Relaxed structures: Al4PAs3

In Al4PAs3, one P atom in 4 was replaced by N, Ge or Te. All runs used one cell of 32 atoms, in which the atoms and the lattice relaxed.

Al4PAs3 (Amm2), relaxed in LDA (GPAW):
{"group": "Amm2", "cell": {"a": 3.952, "b": 7.899, "c": 11.163}, "sites": [["Al", "2a", 0, 0, 0.0045], ["Al", "2a", 0, 0, 0.4997], ["Al", "4e", 0.5, 0.2451, 0.2479], ["As", "2b", 0.5, 0, 0.6254], ["As", "4d", 0, 0.2493, 0.8749], ["P", "2b", 0.5, 0, 0.1247]]}

N substituting for P in Al4PAs3 (Amm2), 1 in 4, relaxed in r2SCAN (VASP):
{"group": "Cmm2", "cell": {"a": 7.859, "b": 15.707, "c": 11.079}, "sites": [["Al", "4c", 0.25, 0.25, 0.5011], ["Al", "4c", 0.25, 0.25, 0.9994], ["Al", "4d", 0.2161, 0.5, 0.9774], ["Al", "4d", 0.2498, 0, 0.5016], ["Al", "4e", 0, 0.1236, 0.2445], ["Al", "4e", 0, 0.1237, 0.7519], ["Al", "4e", 0, 0.371, 0.2527], ["Al", "4e", 0, 0.3957, 0.7718], ["As", "2a", 0, 0, 0.3746], ["As", "2b", 0, 0.5, 0.3746], ["As", "4e", 0, 0.2556, 0.8731], ["As", "8f", 0.2421, 0.377, 0.6321], ["As", "8f", 0.2442, 0.3785, 0.1184], ["N", "2b", 0, 0.5, 0.8749], ["P", "2a", 0, 0, 0.876], ["P", "4e", 0, 0.2459, 0.3753]]}

N substituting for P in Al4PAs3 (Amm2), 1 in 4, relaxed in PBEsol (VASP):
{"group": "Cmm2", "cell": {"a": 7.866, "b": 15.717, "c": 11.077}, "sites": [["Al", "4c", 0.25, 0.25, 0.501], ["Al", "4c", 0.25, 0.25, 0.9994], ["Al", "4d", 0.2153, 0.5, 0.9766], ["Al", "4d", 0.2499, 0, 0.5017], ["Al", "4e", 0, 0.1234, 0.7519], ["Al", "4e", 0, 0.1235, 0.244], ["Al", "4e", 0, 0.3706, 0.2531], ["Al", "4e", 0, 0.3961, 0.7725], ["As", "2a", 0, 0, 0.3746], ["As", "2b", 0, 0.5, 0.3744], ["As", "4e", 0, 0.2557, 0.8727], ["As", "8f", 0.2413, 0.3769, 0.6325], ["As", "8f", 0.2438, 0.3789, 0.1181], ["N", "2b", 0, 0.5, 0.8752], ["P", "2a", 0, 0, 0.8769], ["P", "4e", 0, 0.2454, 0.3754]]}

Ge substituting for P in Al4PAs3 (Amm2), 1 in 4, relaxed in r2SCAN (VASP):
{"group": "Cmm2", "cell": {"a": 7.932, "b": 15.997, "c": 11.339}, "sites": [["Al", "4c", 0.25, 0.25, 0.4942], ["Al", "4c", 0.25, 0.25, 0.9996], ["Al", "4d", 0.2469, 0, 0.0018], ["Al", "4d", 0.2495, 0.5, 0.5011], ["Al", "4e", 0, 0.1218, 0.7521], ["Al", "4e", 0, 0.1287, 0.2551], ["Al", "4e", 0, 0.3727, 0.2523], ["Al", "4e", 0, 0.374, 0.7494], ["As", "2a", 0, 0, 0.3745], ["As", "2b", 0, 0.5, 0.3742], ["As", "4e", 0, 0.2479, 0.8738], ["As", "8f", 0.2482, 0.1259, 0.1266], ["As", "8f", 0.2482, 0.1263, 0.6226], ["Ge", "2b", 0, 0.5, 0.8707], ["P", "2a", 0, 0, 0.8747], ["P", "4e", 0, 0.2513, 0.3751]]}

Ge substituting for P in Al4PAs3 (Amm2), 1 in 4, relaxed in PBEsol (VASP):
{"group": "Cmm2", "cell": {"a": 7.931, "b": 16.008, "c": 11.345}, "sites": [["Al", "4c", 0.25, 0.25, 0.4939], ["Al", "4c", 0.25, 0.25, 0.9997], ["Al", "4d", 0.2471, 0, 0.0013], ["Al", "4d", 0.2495, 0.5, 0.5014], ["Al", "4e", 0, 0.1215, 0.7525], ["Al", "4e", 0, 0.129, 0.2555], ["Al", "4e", 0, 0.3727, 0.2522], ["Al", "4e", 0, 0.3741, 0.7496], ["As", "2a", 0, 0, 0.3745], ["As", "2b", 0, 0.5, 0.374], ["As", "4e", 0, 0.2478, 0.8736], ["As", "8f", 0.2479, 0.1258, 0.1264], ["As", "8f", 0.2481, 0.1264, 0.6226], ["Ge", "2b", 0, 0.5, 0.8708], ["P", "2a", 0, 0, 0.875], ["P", "4e", 0, 0.2516, 0.3751]]}

Te substituting for P in Al4PAs3 (Amm2), 1 in 4, relaxed in r2SCAN (VASP):
{"group": "Cmm2", "cell": {"a": 8.055, "b": 15.997, "c": 11.256}, "sites": [["Al", "4c", 0.25, 0.25, 0.4915], ["Al", "4c", 0.25, 0.25, 0.9999], ["Al", "4d", 0.2237, 0, 0.0102], ["Al", "4d", 0.2497, 0.5, 0.4984], ["Al", "4e", 0, 0.1226, 0.752], ["Al", "4e", 0, 0.1293, 0.2559], ["Al", "4e", 0, 0.3632, 0.7362], ["Al", "4e", 0, 0.3731, 0.2526], ["As", "2a", 0, 0, 0.3749], ["As", "2b", 0, 0.5, 0.375], ["As", "4e", 0, 0.2478, 0.8765], ["As", "8f", 0.2453, 0.1261, 0.622], ["As", "8f", 0.248, 0.1269, 0.1288], ["P", "2a", 0, 0, 0.8739], ["P", "4e", 0, 0.2519, 0.3758], ["Te", "2b", 0, 0.5, 0.8754]]}

Te substituting for P in Al4PAs3 (Amm2), 1 in 4, relaxed in PBEsol (VASP):
{"group": "Cmm2", "cell": {"a": 8.063, "b": 16.001, "c": 11.251}, "sites": [["Al", "4c", 0.25, 0.25, 0.4912], ["Al", "4c", 0.25, 0.25, 0.9998], ["Al", "4d", 0.2233, 0, 0.0101], ["Al", "4d", 0.2499, 0.5, 0.4982], ["Al", "4e", 0, 0.1227, 0.7523], ["Al", "4e", 0, 0.1295, 0.2561], ["Al", "4e", 0, 0.3633, 0.7358], ["Al", "4e", 0, 0.3731, 0.2526], ["As", "2a", 0, 0, 0.3746], ["As", "2b", 0, 0.5, 0.3749], ["As", "4e", 0, 0.248, 0.8767], ["As", "8f", 0.2447, 0.1261, 0.6219], ["As", "8f", 0.2479, 0.127, 0.129], ["P", "2a", 0, 0, 0.8735], ["P", "4e", 0, 0.2521, 0.3761], ["Te", "2b", 0, 0.5, 0.8755]]}

Te substituting for P in Al4PAs3 (Amm2), 1 in 4, relaxed in LDA (GPAW):
{"group": "Cmm2", "cell": {"a": 8.002, "b": 15.876, "c": 11.166}, "sites": [["Al", "4c", 0.25, 0.25, 0.4915], ["Al", "4c", 0.25, 0.25, 0.9998], ["Al", "4d", 0.2239, 0, 0.01], ["Al", "4d", 0.2499, 0.5, 0.4983], ["Al", "4e", 0, 0.1228, 0.7522], ["Al", "4e", 0, 0.1294, 0.2559], ["Al", "4e", 0, 0.3634, 0.736], ["Al", "4e", 0, 0.3732, 0.2525], ["As", "2a", 0, 0, 0.3747], ["As", "2b", 0, 0.5, 0.375], ["As", "4e", 0, 0.248, 0.8767], ["As", "8f", 0.2448, 0.1261, 0.622], ["As", "8f", 0.248, 0.1269, 0.1289], ["P", "2a", 0, 0, 0.8736], ["P", "4e", 0, 0.252, 0.376], ["Te", "2b", 0, 0.5, 0.8754]]}
